Relaxed structures: TlAlSSe

Films of TlAlSSe with (11-20) faces were cut to different thicknesses. Each has the bulk's composition, and bare surfaces. The in-plane lattice was held at the bulk's, and all atoms relaxed.

TlAlSSe (R3m), relaxed in LDA (CP2K):
{"group": "R3m", "cell": {"a": 3.627, "c": 22.375}, "sites": [["Al", "3a", 0, 0, 0.003], ["S", "3a", 0, 0, 0.7258], ["Se", "3a", 0, 0, 0.2725], ["Tl", "3a", 0, 0, 0.4986]]}

The (11-20) surface of TlAlSSe (R3m), 3.7 Å film, relaxed in PBEsol (GPAW):
8
Lattice="7.8122 -0.0025 0 -1.7062 6.0927 0 0 0 14.8266" pbc="T T F"
Se 0.982 1.825 6.239
S 5.252 4.151 6.433
Tl 3.784 0.182 6.498
Al 6.954 2.975 7.404
Al 6.1 6.021 7.423
Tl 2.93 3.228 8.329
S 6.105 1.105 8.394
Se 0.129 4.871 8.588

The (11-20) surface of TlAlSSe (R3m), 3.7 Å film, relaxed in LDA (CP2K):
8
Lattice="7.7467 -0.0053 0 -1.6941 6.0495 0 0 0 14.8266" pbc="T T F"
Se 0.975 1.814 6.257
Tl 3.768 0.162 6.516
S 5.193 4.128 6.458
Al 6.89 2.957 7.398
Al 6.043 5.982 7.429
Tl 2.921 3.187 8.311
S 6.04 1.103 8.368
Se 0.128 4.839 8.57

The (11-20) surface of TlAlSSe (R3m), 5.5 Å film, relaxed in PBEsol (GPAW):
12
Lattice="7.8122 -0.0025 0 -1.7062 6.0927 0 0 0 16.6532" pbc="T T F"
Se 1.059 2.574 5.591
Tl 2.136 5.242 5.655
S 5.124 4.447 6.445
Al -0.769 3.278 6.804
S 6.352 1.608 8.327
Tl 2.888 2.29 8.327
Se 0.207 5.104 8.327
Al 5.624 5.598 8.327
Al -0.769 3.278 9.849
S 5.124 4.447 10.208
Tl 2.136 5.242 10.998
Se 1.059 2.574 11.062

The (11-20) surface of TlAlSSe (R3m), 5.5 Å film, relaxed in LDA (CP2K):
12
Lattice="7.7467 -0.0053 0 -1.6941 6.0495 0 0 0 16.6532" pbc="T T F"
Se 1.079 2.564 5.674
Tl 2.134 5.233 5.774
S 5.06 4.4 6.473
Al -0.776 3.25 6.824
S 6.269 1.59 8.327
Tl 2.919 2.22 8.327
Se 0.168 5.074 8.327
Al 5.555 5.561 8.327
Al -0.776 3.25 9.829
S 5.06 4.4 10.18
Tl 2.134 5.233 10.88
Se 1.079 2.564 10.979

The (11-20) surface of TlAlSSe (R3m), 7.3 Å film, relaxed in PBEsol (GPAW):
16
Lattice="7.8122 -0.0025 0 -1.7062 6.0927 0 0 0 18.4798" pbc="T T F"
Se 0.759 1.919 5.759
Tl 2.562 6.005 6.022
S 5.19 4.299 6.091
Al 6.872 3.072 7.032
Al 7.77 0.063 7.069
Tl 2.827 2.784 7.919
S 6.053 1.21 8.1
Se 0.203 5.007 8.062
Se 1.056 1.961 10.417
S 5.2 4.257 10.379
Tl 1.974 5.83 10.561
Al 7.726 0.025 11.448
Al 6.917 3.109 11.411
S 6.043 1.252 12.389
Tl 3.415 2.959 12.458
Se -0.094 4.966 12.721

The (11-20) surface of TlAlSSe (R3m), 7.3 Å film, relaxed in LDA (CP2K):
16
Lattice="7.7467 -0.0053 0 -1.6941 6.0495 0 0 0 18.4798" pbc="T T F"
Se 0.777 1.903 5.849
Tl 2.456 5.947 6.096
S 5.14 4.269 6.161
Al 7.699 0.06 7.13
Al 6.816 3.048 7.074
Tl 2.899 2.777 7.959
S 5.981 1.205 8.128
Se 0.188 4.963 8.114
Se 1.036 1.939 10.366
S 5.134 4.23 10.352
Tl 2.052 5.801 10.521
Al 7.663 0.023 11.406
Al 6.852 3.084 11.35
S 5.987 1.245 12.319
Tl 3.303 2.922 12.383
Se -0.07 4.928 12.631
